Relaxed structures from a DFT study of interstitial O in InN (P63mc)

They can include metastable forms and reference structures, such as a clean host or a free molecule. Learned potentials proposed many of the starting structures, and made any amorphous part.

A periodic cell (In36N36O, charge -2), relaxed in HSE06:
73
Lattice="10.6423 0 0 5.3212 9.2165 0 0 0 11.4437" pbc="T T T"
In 10.648 1.925 0.05
In 6.995 8.254 0.049
In 14.302 8.256 0.043
O 5.326 9.214 0.966
N 3.538 2.04 2.147
N 7.109 2.039 2.148
N 5.323 5.135 2.148
N 8.873 5.119 2.167
N 12.416 5.119 2.165
N 10.644 8.189 2.166
N 10.644 2.196 2.28
N 7.231 8.114 2.279
N 14.06 8.116 2.273
In 1.712 0.984 2.778
In 5.323 1.018 2.826
In 8.936 0.984 2.776
In 3.546 4.097 2.825
In 7.1 4.097 2.825
In 5.323 7.247 2.772
In 10.645 4.16 2.908
In 8.93 7.133 2.909
In 12.361 7.134 2.905
N 1.783 1.027 4.994
N 5.329 1.017 5.004
N 8.879 1.025 4.992
N 3.546 4.105 5.003
N 7.112 4.104 5.003
N 5.329 7.175 4.99
N 10.65 4.13 5.081
N 8.904 7.155 5.082
N 12.396 7.155 5.079
In 3.552 2.05 5.672
In 7.108 2.049 5.67
In 10.651 2.052 5.67
In 5.329 5.13 5.669
In 7.104 8.195 5.669
In 14.196 8.195 5.669
In 8.872 5.121 5.761
In 12.428 5.121 5.76
In 10.651 8.201 5.76
N 10.644 2.047 7.841
N 3.566 2.055 7.837
N 7.078 2.055 7.835
N 5.322 5.096 7.833
N 7.099 8.187 7.841
N 14.186 8.187 7.84
N 8.87 5.117 7.924
N 12.416 5.117 7.923
N 10.643 8.188 7.923
In 1.785 1.026 8.53
In 8.857 1.026 8.528
In 5.321 7.152 8.527
In 5.322 1.03 8.572
In 3.557 4.088 8.572
In 7.087 4.088 8.573
In 10.643 4.066 8.616
In 8.846 7.178 8.616
In 12.438 7.177 8.615
N 1.858 1.069 10.646
N 8.796 1.071 10.642
N 5.327 7.078 10.64
N 5.328 1.023 10.737
N 3.552 4.099 10.737
N 7.104 4.099 10.738
N 10.65 4.059 10.775
N 8.845 7.188 10.775
N 12.45 7.186 10.774
In 3.559 2.053 11.413
In 7.097 2.053 11.413
In 5.328 5.118 11.413
In 8.884 5.126 11.438
In 12.415 5.126 11.437
In 10.648 8.186 11.437

A periodic cell (In36N36O, charge -1, net moment 1 μB), relaxed in HSE06:
73
Lattice="10.6423 0 0 5.3212 9.2165 0 0 0 11.4437" pbc="T T T"
In 7.008 8.196 0.049
In 10.608 1.951 0.058
O 15.835 9.102 1.141
N 7.12 2.055 2.147
N 5.337 5.153 2.144
N 3.565 2.059 2.154
N 10.68 2.183 2.25
N 8.892 5.129 2.158
N 12.435 5.13 2.152
N 7.253 8.157 2.247
N 10.665 8.204 2.153
N 14.091 8.151 2.239
In 1.768 1.018 2.824
In 5.34 1.032 2.834
In 8.934 1.032 2.802
In 3.566 4.112 2.832
In 7.114 4.114 2.824
In 5.362 7.244 2.785
In 10.661 4.158 2.896
In 8.944 7.145 2.898
In 12.355 7.131 2.881
N 1.794 1.035 5.01
N 5.335 1.027 5.008
N 8.89 1.037 4.995
N 3.557 4.107 5.006
N 7.119 4.112 4.998
N 5.342 7.187 4.984
N 12.419 7.169 5.041
N 10.66 4.13 5.064
N 8.91 7.163 5.066
In 3.561 2.057 5.697
In 7.112 2.06 5.675
In 10.663 2.06 5.686
In 5.338 5.137 5.667
In 8.88 5.125 5.75
In 12.439 5.127 5.744
In 7.117 8.203 5.681
In 10.661 8.21 5.745
In 14.211 8.206 5.672
N 7.078 2.052 7.841
N 5.32 5.098 7.833
N 14.185 8.186 7.842
N 3.543 2.042 7.867
N 10.643 2.043 7.856
N 8.87 5.115 7.912
N 12.415 5.113 7.906
N 7.097 8.188 7.852
N 10.641 8.189 7.907
In 8.856 1.027 8.53
In 5.321 7.149 8.524
In 1.765 1.014 8.569
In 5.319 1.028 8.57
In 3.554 4.087 8.568
In 7.087 4.09 8.568
In 10.64 4.071 8.601
In 8.851 7.172 8.597
In 12.425 7.169 8.583
N 1.783 1.022 10.724
N 5.309 1.021 10.737
N 8.801 1.046 10.661
N 3.541 4.08 10.735
N 7.098 4.094 10.734
N 5.311 7.089 10.651
N 12.418 7.164 10.749
N 10.64 4.05 10.764
N 8.838 7.178 10.761
In 3.535 2.037 11.427
In 7.083 2.049 11.414
In 5.318 5.104 11.411
In 8.879 5.12 11.428
In 12.406 5.106 11.424
In 10.631 8.186 11.425
In 14.226 8.207 11.405

A periodic cell (In36N36O, charge +2, net moment 2 μB), relaxed in DD-RSH-CAM:
73
Lattice="10.6423 0 0 5.3212 9.2165 0 0 0 11.4437" pbc="T T T"
N 10.63 1.962 2.045
N 8.831 5.114 2.088
N 12.425 5.112 2.088
N 7.08 8.16 2.148
N 14.176 8.161 2.15
N 3.534 2.026 2.152
N 7.083 2.026 2.152
N 5.307 5.096 2.162
N 10.629 8.174 2.159
In 10.628 4.049 2.292
In 1.763 0.995 2.795
In 5.309 1.006 2.839
In 8.853 0.997 2.795
In 3.528 4.071 2.809
In 7.087 4.072 2.808
In 5.307 7.144 2.831
In 8.859 7.147 2.807
In 12.397 7.146 2.808
O 10.636 3.575 4.557
N 1.793 0.992 4.976
N 5.315 1.019 5.007
N 8.837 0.994 4.976
N 3.534 4.074 4.991
N 7.091 4.074 4.989
N 5.313 7.149 5.007
N 8.863 7.185 4.984
N 12.404 7.181 4.986
N 10.631 4.475 5.394
In 3.546 2.03 5.704
In 7.082 2.031 5.704
In 5.313 5.093 5.677
In 7.09 8.178 5.679
In 10.634 8.197 5.705
In 14.176 8.179 5.677
In 10.636 1.645 5.82
In 8.546 5.31 5.867
In 12.72 5.307 5.871
N 5.306 5.102 7.843
N 7.077 8.177 7.845
N 14.18 8.176 7.843
N 3.538 2.032 7.861
N 7.079 2.033 7.86
N 10.63 2.029 7.894
N 10.629 8.179 7.864
N 8.825 5.125 7.951
N 12.433 5.123 7.953
In 1.794 0.995 8.572
In 5.309 1.009 8.56
In 8.822 0.994 8.571
In 3.573 4.055 8.594
In 7.042 4.057 8.593
In 10.628 4.093 8.557
In 5.306 7.149 8.551
In 8.855 7.205 8.597
In 12.401 7.204 8.598
N 1.794 0.992 10.716
N 5.316 1.011 10.726
N 8.838 0.993 10.715
N 3.565 4.068 10.739
N 7.064 4.07 10.738
N 5.314 7.15 10.72
N 8.863 7.184 10.74
N 12.409 7.183 10.741
N 10.636 4.08 10.755
In 10.637 1.972 11.316
In 8.817 5.134 11.337
In 12.453 5.132 11.338
In 3.55 2.026 11.428
In 7.08 2.027 11.426
In 5.314 5.115 11.437
In 7.077 8.173 11.425
In 10.636 8.195 11.436
In 14.193 8.174 11.426

A periodic cell (In36N36O, charge +1, net moment 1 μB), relaxed in DD-RSH-CAM:
73
Lattice="10.6423 0 0 5.3212 9.2165 0 0 0 11.4437" pbc="T T T"
In 12.416 5.141 0.006
In 7.088 8.209 0.002
N 7.165 2.11 2.05
N 3.53 2.074 2.113
N 10.645 8.194 2.118
N 10.651 2.07 2.156
N 5.32 5.135 2.163
N 8.878 5.147 2.156
N 12.42 5.138 2.173
N 7.092 8.209 2.169
N 14.189 8.212 2.16
In 5.364 1.068 2.425
In 1.775 1.039 2.837
In 8.877 1.045 2.819
In 3.552 4.106 2.842
In 7.102 4.124 2.822
In 10.643 4.116 2.845
In 5.318 7.185 2.85
In 8.868 7.193 2.838
In 12.416 7.191 2.836
O 5.8 1.406 4.514
N 1.737 1.031 5.008
N 8.91 1.034 4.995
N 3.55 4.114 5.018
N 10.651 4.12 5.018
N 7.116 4.17 4.997
N 5.315 7.183 5.017
N 8.848 7.172 5.01
N 12.426 7.183 5.012
N 4.946 0.829 5.373
In 10.652 2.072 5.702
In 5.321 5.144 5.709
In 12.425 5.141 5.705
In 8.883 5.155 5.704
In 7.084 8.206 5.711
In 14.196 8.21 5.71
In 3.329 2.169 5.839
In 7.355 2.225 5.766
In 10.636 7.976 5.826
N 7.079 2.061 7.87
N 10.627 2.067 7.869
N 5.308 5.138 7.873
N 8.863 5.13 7.871
N 12.407 5.136 7.873
N 7.084 8.206 7.878
N 14.181 8.202 7.872
N 3.5 2.082 7.971
N 10.632 8.168 7.96
In 1.728 1.022 8.602
In 5.294 1.03 8.563
In 8.873 1.024 8.563
In 3.536 4.143 8.6
In 7.08 4.134 8.565
In 10.636 4.112 8.571
In 5.313 7.183 8.572
In 8.83 7.164 8.599
In 12.433 7.166 8.597
N 8.894 1.034 10.715
N 7.1 4.147 10.716
N 10.649 4.12 10.74
N 5.324 7.19 10.741
N 1.758 1.034 10.754
N 5.329 1.05 10.758
N 3.549 4.14 10.754
N 8.854 7.183 10.752
N 12.436 7.179 10.752
In 7.143 2.099 11.338
In 3.519 2.088 11.371
In 10.643 2.077 11.435
In 5.326 5.149 11.437
In 8.878 5.141 11.434
In 10.646 8.181 11.373
In 14.2 8.214 11.434

A periodic cell (In36N36O), relaxed in DD-RSH-CAM:
73
Lattice="10.6423 0 0 5.3212 9.2165 0 0 0 11.4437" pbc="T T T"
In 5.337 5.136 0.003
N 11.086 2.329 2
N 3.628 2.089 2.116
N 7.062 2.068 2.129
N 8.876 5.13 2.134
N 12.482 5.169 2.11
N 14.162 8.147 2.127
N 7.102 8.216 2.131
N 5.353 5.152 2.169
N 10.64 8.197 2.161
In 5.305 1.035 2.842
In 3.573 4.118 2.831
In 7.112 4.102 2.85
In 10.696 4.242 2.836
In 12.402 7.145 2.844
In 5.323 7.21 2.846
In 8.857 7.171 2.833
In 1.932 1.009 2.858
In 8.505 0.818 3.016
O 10.341 1.653 3.096
N 1.827 1.017 5.018
N 5.312 1.026 5.011
N 3.558 4.106 5.003
N 7.099 4.09 5.019
N 10.645 4.113 4.989
N 12.405 7.149 5.014
N 5.318 7.185 5.015
N 8.866 7.164 5.001
N 8.739 0.948 5.149
In 10.602 2.008 5.518
In 3.556 2.066 5.717
In 5.331 5.134 5.693
In 8.874 5.12 5.7
In 12.417 5.104 5.707
In 7.102 8.195 5.706
In 10.638 8.193 5.692
In 7.041 2.067 5.777
In 14.172 8.133 5.774
N 10.63 2.036 7.768
N 3.553 2.057 7.878
N 7.073 2.056 7.931
N 5.324 5.125 7.865
N 8.863 5.119 7.867
N 12.417 5.114 7.87
N 7.092 8.183 7.87
N 10.635 8.191 7.862
N 14.183 8.166 7.927
In 1.757 1.033 8.505
In 8.877 1.026 8.525
In 10.639 4.069 8.511
In 5.305 1.012 8.58
In 3.555 4.103 8.561
In 7.09 4.109 8.577
In 5.328 7.161 8.581
In 8.868 7.166 8.559
In 12.393 7.157 8.57
N 1.795 1.033 10.675
N 5.33 1.022 10.739
N 8.884 1.034 10.72
N 3.571 4.114 10.727
N 7.104 4.108 10.745
N 10.657 4.11 10.684
N 5.331 7.178 10.748
N 8.876 7.175 10.729
N 12.411 7.181 10.729
In 3.555 2.063 11.398
In 7.104 2.053 11.401
In 10.661 2.057 11.353
In 8.889 5.123 11.403
In 12.429 5.129 11.393
In 7.106 8.217 11.401
In 10.644 8.198 11.431
In 14.188 8.2 11.403

A periodic cell (In36N36O, charge -2), relaxed in DD-RSH-CAM:
73
Lattice="10.6423 0 0 5.3212 9.2165 0 0 0 11.4437" pbc="T T T"
In 14.308 8.26 0.047
In 10.648 1.917 0.054
In 6.989 8.258 0.052
O 5.326 9.214 0.96
N 3.537 2.039 2.147
N 7.11 2.038 2.148
N 5.322 5.136 2.148
N 8.873 5.118 2.167
N 12.415 5.119 2.166
N 10.644 8.188 2.166
N 10.644 2.193 2.279
N 7.227 8.115 2.278
N 14.063 8.118 2.272
In 1.711 0.984 2.778
In 5.323 1.018 2.826
In 8.937 0.984 2.775
In 3.545 4.097 2.825
In 7.1 4.097 2.825
In 5.323 7.248 2.771
In 10.645 4.158 2.905
In 8.928 7.133 2.906
In 12.362 7.134 2.902
N 1.783 1.027 4.993
N 5.33 1.017 5.005
N 8.879 1.026 4.991
N 3.547 4.105 5.004
N 7.112 4.105 5.003
N 5.329 7.176 4.988
N 10.651 4.13 5.079
N 8.904 7.155 5.08
N 12.397 7.156 5.077
In 3.552 2.05 5.672
In 7.109 2.049 5.67
In 10.651 2.052 5.668
In 5.329 5.131 5.668
In 7.105 8.195 5.668
In 14.196 8.195 5.668
In 8.873 5.121 5.76
In 12.428 5.122 5.759
In 10.651 8.2 5.759
N 10.643 2.046 7.841
N 3.564 2.054 7.838
N 7.079 2.054 7.836
N 5.322 5.098 7.834
N 7.098 8.187 7.84
N 14.186 8.186 7.839
N 8.87 5.117 7.925
N 12.415 5.117 7.924
N 10.643 8.187 7.924
In 1.784 1.026 8.531
In 8.858 1.026 8.528
In 5.321 7.152 8.527
In 5.322 1.03 8.571
In 3.556 4.088 8.571
In 7.087 4.088 8.572
In 10.643 4.064 8.617
In 8.845 7.178 8.616
In 12.438 7.177 8.616
N 1.856 1.068 10.649
N 8.799 1.07 10.645
N 5.328 7.082 10.643
N 5.329 1.024 10.737
N 3.554 4.099 10.738
N 7.104 4.099 10.738
N 10.651 4.056 10.778
N 8.842 7.19 10.778
N 12.453 7.188 10.777
In 3.559 2.053 11.412
In 7.097 2.053 11.412
In 5.328 5.118 11.412
In 8.884 5.126 11.437
In 12.415 5.125 11.436
In 10.648 8.187 11.437

A periodic cell (In36N36O, charge -1, net moment 1 μB), relaxed in DD-RSH-CAM:
73
Lattice="10.6423 0 0 5.3212 9.2165 0 0 0 11.4437" pbc="T T T"
In 7.012 8.191 0.048
In 10.606 1.957 0.057
O 15.84 9.106 1.137
N 7.12 2.055 2.147
N 5.337 5.153 2.145
N 3.565 2.059 2.156
N 10.679 2.178 2.248
N 8.891 5.129 2.158
N 12.434 5.131 2.153
N 7.247 8.159 2.244
N 10.665 8.202 2.154
N 14.098 8.154 2.233
In 1.77 1.019 2.827
In 5.341 1.03 2.834
In 8.931 1.03 2.803
In 3.564 4.113 2.832
In 7.114 4.113 2.825
In 5.359 7.243 2.785
In 10.661 4.156 2.893
In 8.941 7.147 2.895
In 12.365 7.137 2.877
N 1.794 1.035 5.013
N 5.335 1.027 5.009
N 8.89 1.038 4.996
N 3.557 4.107 5.007
N 7.119 4.111 4.999
N 5.343 7.187 4.984
N 12.419 7.169 5.039
N 10.66 4.13 5.061
N 8.91 7.163 5.064
In 3.562 2.057 5.698
In 7.112 2.06 5.676
In 10.662 2.06 5.686
In 5.338 5.137 5.668
In 8.88 5.125 5.748
In 12.438 5.127 5.742
In 7.117 8.203 5.682
In 10.661 8.209 5.743
In 14.21 8.205 5.67
N 7.079 2.051 7.842
N 5.319 5.098 7.835
N 14.185 8.186 7.842
N 3.542 2.041 7.87
N 10.643 2.043 7.857
N 8.869 5.114 7.91
N 12.415 5.113 7.905
N 7.096 8.188 7.854
N 10.64 8.189 7.905
In 8.855 1.026 8.531
In 5.32 7.149 8.525
In 1.764 1.013 8.572
In 5.318 1.027 8.57
In 3.553 4.087 8.568
In 7.087 4.09 8.567
In 10.64 4.072 8.599
In 8.852 7.171 8.595
In 12.424 7.168 8.581
N 1.779 1.02 10.731
N 5.308 1.021 10.738
N 8.804 1.045 10.665
N 3.541 4.08 10.736
N 7.097 4.093 10.735
N 5.312 7.092 10.654
N 12.418 7.164 10.746
N 10.64 4.053 10.763
N 8.841 7.177 10.759
In 3.534 2.037 11.428
In 7.083 2.049 11.414
In 5.318 5.105 11.412
In 8.879 5.12 11.428
In 12.406 5.108 11.424
In 10.633 8.186 11.425
In 14.224 8.207 11.407

A periodic cell (In36N36O, charge +2, atomic moments summing to 1.5 μB), relaxed in r2SCAN:
73
Lattice="10.6423 0 0 5.3212 9.2165 0 0 0 11.4437" pbc="T T T"
N 10.634 1.946 2.045
N 8.833 5.115 2.094
N 12.431 5.113 2.094
N 3.536 2.025 2.151
N 7.088 2.025 2.151
N 5.311 5.092 2.162
N 7.083 8.156 2.151
N 10.632 8.178 2.154
N 14.178 8.157 2.151
In 10.632 4.04 2.297
In 1.768 0.992 2.799
In 5.311 1.007 2.836
In 8.856 0.993 2.8
In 3.532 4.069 2.816
In 7.091 4.069 2.814
In 5.309 7.14 2.832
In 8.865 7.147 2.807
In 12.397 7.146 2.811
O 10.634 3.546 4.538
N 1.801 0.986 4.974
N 5.315 1.029 4.999
N 8.83 0.987 4.976
N 3.531 4.073 4.992
N 7.098 4.076 4.989
N 5.311 7.147 5.004
N 8.87 7.194 4.978
N 12.395 7.185 4.984
N 10.633 4.477 5.379
In 3.548 2.031 5.703
In 7.082 2.033 5.701
In 5.314 5.098 5.683
In 7.088 8.166 5.686
In 10.634 8.213 5.702
In 14.176 8.167 5.685
In 10.636 1.641 5.822
In 8.598 5.291 5.848
In 12.67 5.283 5.853
N 5.304 5.107 7.845
N 7.07 8.181 7.847
N 14.181 8.182 7.846
N 3.537 2.035 7.858
N 7.079 2.038 7.856
N 10.63 2.038 7.901
N 10.626 8.188 7.859
N 8.829 5.133 7.955
N 12.424 5.129 7.957
In 1.794 0.998 8.574
In 5.308 1.016 8.565
In 8.819 1 8.573
In 3.569 4.058 8.586
In 7.04 4.061 8.585
In 10.624 4.096 8.573
In 5.303 7.149 8.559
In 8.852 7.213 8.593
In 12.398 7.211 8.591
N 1.796 0.99 10.717
N 5.315 1.015 10.726
N 8.833 0.992 10.716
N 3.563 4.069 10.733
N 7.064 4.072 10.733
N 5.311 7.151 10.722
N 8.861 7.186 10.739
N 12.404 7.184 10.737
N 10.634 4.077 10.767
In 10.636 1.966 11.318
In 8.817 5.135 11.339
In 12.453 5.134 11.34
In 3.549 2.03 11.429
In 7.08 2.032 11.429
In 5.313 5.115 11.439
In 7.075 8.173 11.431
In 10.634 8.198 11.435
In 14.19 8.174 11.431

A periodic cell (In36N36O, charge +1, net moment 1 μB), relaxed in DD-RSH-CAM:
73
Lattice="10.6423 0 0 5.3212 9.2165 0 0 0 11.4437" pbc="T T T"
In 5.34 5.117 0.007
In 10.663 8.198 0.003
N 10.659 1.949 2.049
N 8.867 5.112 2.116
N 12.444 5.117 2.109
N 3.558 2.032 2.163
N 7.111 2.031 2.161
N 5.332 5.099 2.174
N 7.111 8.162 2.158
N 10.655 8.181 2.17
N 14.203 8.166 2.158
In 10.658 4.031 2.423
In 1.791 0.996 2.825
In 8.882 1 2.821
In 3.549 4.079 2.839
In 7.113 4.077 2.835
In 5.335 7.149 2.846
In 8.888 7.15 2.839
In 12.425 7.153 2.836
In 5.334 1.013 2.851
O 10.73 3.494 4.517
N 1.827 0.971 5
N 5.339 1.029 5.018
N 8.861 0.988 4.996
N 3.562 4.087 5.013
N 7.109 4.081 5.009
N 5.34 7.152 5.019
N 8.886 7.192 5.008
N 12.442 7.206 5.006
N 10.664 4.523 5.373
In 3.566 2.041 5.708
In 7.111 2.038 5.71
In 5.338 5.104 5.702
In 7.119 8.165 5.706
In 10.661 8.202 5.711
In 14.209 8.177 5.702
In 10.667 1.736 5.772
In 8.69 5.238 5.827
In 12.631 5.258 5.835
N 3.566 2.045 7.872
N 7.105 2.046 7.872
N 10.66 2.051 7.878
N 5.336 5.114 7.869
N 7.103 8.188 7.872
N 10.657 8.191 7.878
N 14.213 8.191 7.869
N 8.851 5.138 7.962
N 12.466 5.14 7.968
In 1.812 1.012 8.566
In 5.336 1.02 8.572
In 8.862 1.015 8.565
In 3.591 4.077 8.598
In 7.082 4.079 8.598
In 10.658 4.113 8.559
In 5.335 7.158 8.572
In 8.881 7.201 8.6
In 12.434 7.205 8.601
N 1.818 1.001 10.718
N 5.342 1.019 10.741
N 8.868 1.003 10.716
N 5.342 7.157 10.74
N 3.587 4.078 10.752
N 7.097 4.08 10.753
N 10.664 4.085 10.754
N 8.892 7.183 10.754
N 12.435 7.187 10.754
In 10.665 1.988 11.337
In 3.572 2.036 11.437
In 7.111 2.036 11.435
In 8.859 5.131 11.371
In 12.468 5.133 11.367
In 7.109 8.182 11.436
In 14.217 8.184 11.437

A periodic cell (In36N36O, charge +1, atomic moments summing to 0.7 μB), relaxed in r2SCAN:
73
Lattice="10.6423 0 0 5.3212 9.2165 0 0 0 11.4437" pbc="T T T"
In 3.571 2.037 -0.001
In 5.339 5.118 0.009
In 10.661 8.2 0.004
In 14.217 8.186 0
N 10.657 1.946 2.039
N 8.857 5.118 2.114
N 12.444 5.124 2.103
N 3.554 2.035 2.167
N 7.108 2.032 2.162
N 5.328 5.102 2.175
N 7.109 8.167 2.162
N 10.652 8.183 2.17
N 14.201 8.171 2.164
In 10.653 4.037 2.394
In 1.783 1.004 2.833
In 8.884 1.009 2.826
In 3.542 4.082 2.84
In 7.108 4.078 2.836
In 5.333 7.152 2.847
In 8.886 7.152 2.842
In 12.422 7.154 2.837
In 5.331 1.014 2.852
O 10.771 3.472 4.49
N 1.829 0.964 5.005
N 5.336 1.024 5.017
N 8.859 0.991 4.998
N 3.564 4.084 5.012
N 7.107 4.074 5.006
N 5.341 7.15 5.019
N 8.892 7.181 5.009
N 12.441 7.205 5.005
N 10.677 4.493 5.378
In 3.566 2.039 5.707
In 7.107 2.034 5.71
In 5.34 5.101 5.701
In 7.122 8.156 5.709
In 10.662 8.198 5.712
In 14.211 8.175 5.702
In 10.667 1.728 5.79
In 8.701 5.219 5.821
In 12.634 5.255 5.837
N 3.566 2.049 7.87
N 7.104 2.049 7.871
N 10.66 2.055 7.892
N 5.337 5.119 7.867
N 7.103 8.19 7.873
N 10.658 8.194 7.877
N 14.216 8.195 7.867
N 8.852 5.14 7.962
N 12.468 5.146 7.975
In 1.815 1.014 8.569
In 5.334 1.023 8.573
In 8.858 1.018 8.568
In 3.594 4.078 8.597
In 7.081 4.08 8.595
In 10.659 4.119 8.559
In 5.336 7.162 8.575
In 8.883 7.203 8.597
In 12.436 7.212 8.601
N 1.82 0.999 10.718
N 5.339 1.02 10.741
N 8.863 1.003 10.716
N 5.34 7.159 10.742
N 3.588 4.076 10.75
N 7.093 4.079 10.75
N 10.662 4.086 10.758
N 8.89 7.186 10.752
N 12.434 7.192 10.753
In 10.664 1.985 11.327
In 7.11 2.037 11.438
In 8.854 5.134 11.365
In 12.47 5.137 11.358
In 7.109 8.183 11.442
